Relaxed structures: Mo2SSe2Te

In a sheet of Mo2SSe2Te, one S atom in 6 was replaced by O or Cl. All runs used one cell of 36 atoms, in which the atoms and the in-plane lattice relaxed.

A sheet of Mo2SSe2Te, relaxed in r2SCAN:
36
Lattice="11.5265 0 0 -5.7633 10.0274 0 0 0 16.6515" pbc="T T F"
Te 3.836 0 6.531
Te 9.599 0 6.531
Te 3.836 3.342 6.531
Te 9.599 3.342 6.531
Te -1.928 6.685 6.531
Te 3.836 6.685 6.531
S 0.963 1.671 6.938
S 6.726 1.671 6.938
S 0.963 5.014 6.938
S 6.726 5.014 6.938
S -4.801 8.356 6.938
S 0.963 8.356 6.938
Mo 1.879 0 8.422
Mo 7.642 0 8.422
Mo -0.918 1.671 8.42
Mo 4.846 1.671 8.42
Mo 1.879 3.342 8.422
Mo 7.642 3.342 8.422
Mo -0.918 5.014 8.42
Mo 4.846 5.014 8.42
Mo 1.879 6.685 8.422
Mo 7.642 6.685 8.422
Mo -0.918 8.356 8.42
Mo 4.846 8.356 8.42
Se 3.838 0 10.028
Se 9.601 0 10.028
Se 3.838 3.342 10.028
Se 9.601 3.342 10.028
Se -1.925 6.685 10.028
Se 3.838 6.685 10.028
Se 0.969 1.671 10.111
Se 6.732 1.671 10.111
Se 0.969 5.014 10.111
Se 6.732 5.014 10.111
Se -4.794 8.356 10.111
Se 0.969 8.356 10.111

A sheet of Mo2SSe2Te, relaxed in r2SCAN+D3(BJ)-ATM:
36
Lattice="11.4755 0 0 -5.7377 9.9851 0 0 0 16.6515" pbc="T T F"
Te 3.819 0 6.529
Te 9.556 0 6.529
Te 3.819 3.328 6.529
Te 9.556 3.328 6.529
Te -1.919 6.657 6.529
Te 3.819 6.657 6.529
S 0.958 1.664 6.935
S 6.696 1.664 6.935
S 0.958 4.993 6.935
S 6.696 4.993 6.935
S -4.779 8.321 6.935
S 0.958 8.321 6.935
Mo 1.872 0 8.422
Mo 7.609 0 8.422
Mo -0.915 1.664 8.42
Mo 4.823 1.664 8.42
Mo 1.872 3.328 8.422
Mo 7.609 3.328 8.422
Mo -0.915 4.993 8.42
Mo 4.823 4.993 8.42
Mo 1.872 6.657 8.422
Mo 7.609 6.657 8.422
Mo -0.915 8.321 8.42
Mo 4.823 8.321 8.42
Se 3.821 0 10.032
Se 9.558 0 10.032
Se 3.821 3.328 10.032
Se 9.558 3.328 10.032
Se -1.917 6.657 10.032
Se 3.821 6.657 10.032
Se 0.965 1.664 10.112
Se 6.703 1.664 10.112
Se 0.965 4.993 10.112
Se 6.703 4.993 10.112
Se -4.773 8.321 10.112
Se 0.965 8.321 10.112

O substituting for S in a sheet of Mo2SSe2Te, 1 in 6, relaxed in r2SCAN:
36
Lattice="11.442 0 0 -5.721 9.9754 0 0 0 16.6515" pbc="T T F"
Te 3.736 0.02 6.511
Te 9.587 0.034 6.515
Te -1.855 3.292 6.515
Te 3.736 3.305 6.511
Te -1.907 6.64 6.494
Te 3.814 6.66 6.494
S 6.658 1.663 6.899
S 0.965 4.935 6.931
S 6.676 4.984 6.9
S 0.955 8.316 6.9
S -4.756 8.366 6.931
O 0.964 1.663 7.436
Mo 7.588 0.011 8.387
Mo -0.807 1.663 8.444
Mo 4.784 1.663 8.397
Mo 7.588 3.314 8.387
Mo -0.908 4.982 8.406
Mo 4.798 4.989 8.388
Mo 1.875 6.646 8.393
Mo 7.596 6.654 8.393
Mo -0.923 8.311 8.388
Mo 4.813 8.318 8.406
Mo 1.824 0.082 8.454
Mo 1.824 3.244 8.454
Se 9.532 0.018 10.011
Se 3.797 3.334 10.016
Se 9.532 3.307 10.011
Se -1.909 6.65 10.012
Se 3.812 6.65 10.012
Se -1.924 9.967 10.016
Se 6.673 1.663 10.083
Se 0.976 4.983 10.096
Se 6.684 4.984 10.077
Se -4.745 8.317 10.096
Se 0.963 8.317 10.077
Se 0.966 1.663 10.262

O substituting for S in a sheet of Mo2SSe2Te, 1 in 6, relaxed in PBEsol:
36
Lattice="11.261 0 0 -5.6305 9.8264 0 0 0 16.6515" pbc="T T F"
Te 3.686 0.015 6.503
Te 9.427 0.027 6.508
Te -1.834 3.248 6.508
Te 3.686 3.26 6.503
Te -1.875 6.541 6.489
Te 3.755 6.561 6.489
S 6.554 1.638 6.89
S 0.95 4.868 6.919
S 6.569 4.909 6.891
S -4.68 8.234 6.919
S 0.939 8.193 6.891
O 0.946 1.638 7.421
Mo 7.47 0.009 8.387
Mo 1.801 0.076 8.445
Mo -0.806 1.638 8.441
Mo 4.708 1.638 8.4
Mo 1.801 3.199 8.445
Mo 7.47 3.266 8.387
Mo -0.897 4.909 8.409
Mo 4.72 4.914 8.393
Mo 1.847 6.549 8.392
Mo 7.478 6.553 8.392
Mo -0.911 8.187 8.393
Mo 4.734 8.193 8.409
Se 9.381 0.017 10.026
Se 3.737 3.283 10.03
Se 9.381 3.258 10.026
Se -1.88 6.551 10.028
Se 3.751 6.551 10.028
Se -1.894 9.819 10.03
Se 6.569 1.638 10.09
Se 0.962 4.909 10.1
Se 6.579 4.909 10.085
Se -4.668 8.193 10.1
Se 0.948 8.192 10.085
Se 0.949 1.638 10.253

O substituting for S in a sheet of Mo2SSe2Te, 1 in 6, relaxed in r2SCAN+D3(BJ)-ATM:
36
Lattice="11.3939 0 0 -5.6969 9.9341 0 0 0 16.6515" pbc="T T F"
Te 3.72 0.02 6.508
Te 9.547 0.033 6.512
Te -1.847 3.279 6.512
Te 3.72 3.291 6.508
Te -1.899 6.612 6.492
Te 3.798 6.633 6.492
S 6.631 1.656 6.896
S 0.961 4.915 6.928
S 6.648 4.963 6.898
S -4.736 8.33 6.928
S 0.951 8.282 6.898
O 0.957 1.656 7.432
Mo 7.557 0.011 8.387
Mo -0.808 1.656 8.445
Mo 4.764 1.656 8.398
Mo 7.557 3.3 8.387
Mo -0.905 4.962 8.407
Mo 4.776 4.968 8.388
Mo 1.868 6.619 8.393
Mo 7.565 6.626 8.393
Mo -0.921 8.277 8.388
Mo 4.792 8.284 8.407
Mo 1.818 0.08 8.453
Mo 1.818 3.231 8.453
Se 9.492 0.017 10.015
Se 3.782 3.32 10.02
Se 9.492 3.294 10.015
Se -1.901 6.623 10.016
Se 3.796 6.623 10.016
Se -1.915 9.926 10.02
Se 6.646 1.656 10.085
Se 0.972 4.963 10.098
Se 6.656 4.963 10.079
Se -4.725 8.282 10.098
Se 0.959 8.282 10.079
Se 0.961 1.656 10.261

Cl substituting for S in a sheet of Mo2SSe2Te, 1 in 6, relaxed in r2SCAN:
36
Lattice="11.5962 0 0 -5.7981 10.0709 0 0 0 16.6515" pbc="T T F"
Te 3.881 3.371 6.549
Te 9.63 3.365 6.543
Te -1.917 10.057 6.549
Te 3.832 10.062 6.543
Te -1.936 6.7 6.555
Te 3.862 6.728 6.555
Cl 0.973 1.678 6.878
S 6.755 1.678 6.947
S 0.968 5.057 6.937
S 6.767 8.37 6.937
S 6.767 5.036 6.951
S 0.969 8.391 6.951
Mo 7.668 0.009 8.427
Mo -0.95 1.678 8.413
Mo 4.881 1.678 8.426
Mo 7.668 3.348 8.427
Mo 1.895 3.416 8.417
Mo -0.896 5.018 8.425
Mo 4.887 5.043 8.426
Mo 1.877 6.713 8.426
Mo 7.675 6.715 8.426
Mo -0.911 8.385 8.426
Mo 4.902 8.41 8.425
Mo -3.903 10.011 8.417
Se 9.652 0.015 10.017
Se 0.981 1.678 10.048
Se 9.652 3.342 10.017
Se 3.855 3.365 10.018
Se -1.934 6.698 10.014
Se 3.864 6.73 10.014
Se -1.943 10.063 10.018
Se 6.763 1.678 10.118
Se 0.99 5.039 10.117
Se 6.773 5.035 10.114
Se -4.808 8.389 10.117
Se 0.975 8.393 10.114

Cl substituting for S in a sheet of Mo2SSe2Te, 1 in 6, relaxed in r2SCAN+D3(BJ)-ATM:
36
Lattice="11.5425 0 0 -5.7712 10.0257 0 0 0 16.6515" pbc="T T F"
Te 3.864 3.356 6.546
Te 9.585 3.35 6.54
Te -1.907 10.012 6.546
Te 3.814 10.017 6.54
Te -1.927 6.67 6.552
Te 3.844 6.698 6.552
Cl 0.97 1.671 6.876
S 6.724 1.671 6.942
S 0.963 5.035 6.932
S 6.735 5.014 6.948
S 6.735 8.333 6.932
S 0.964 8.354 6.948
Mo 7.634 0.011 8.426
Mo -0.946 1.671 8.413
Mo 4.86 1.671 8.426
Mo 7.634 3.331 8.426
Mo 1.886 3.403 8.417
Mo -0.892 4.995 8.426
Mo 4.862 5.02 8.427
Mo 1.868 6.681 8.425
Mo 7.639 6.687 8.425
Mo -0.909 8.348 8.427
Mo 4.88 8.373 8.426
Mo -3.885 9.965 8.417
Se 9.608 0.015 10.021
Se 3.837 3.348 10.023
Se 9.608 3.327 10.021
Se -1.926 6.668 10.018
Se 3.846 6.7 10.018
Se -1.934 10.019 10.023
Se 0.978 1.671 10.051
Se 6.733 1.671 10.121
Se 0.985 5.016 10.121
Se 6.742 5.012 10.116
Se -4.786 8.351 10.121
Se 0.97 8.356 10.116
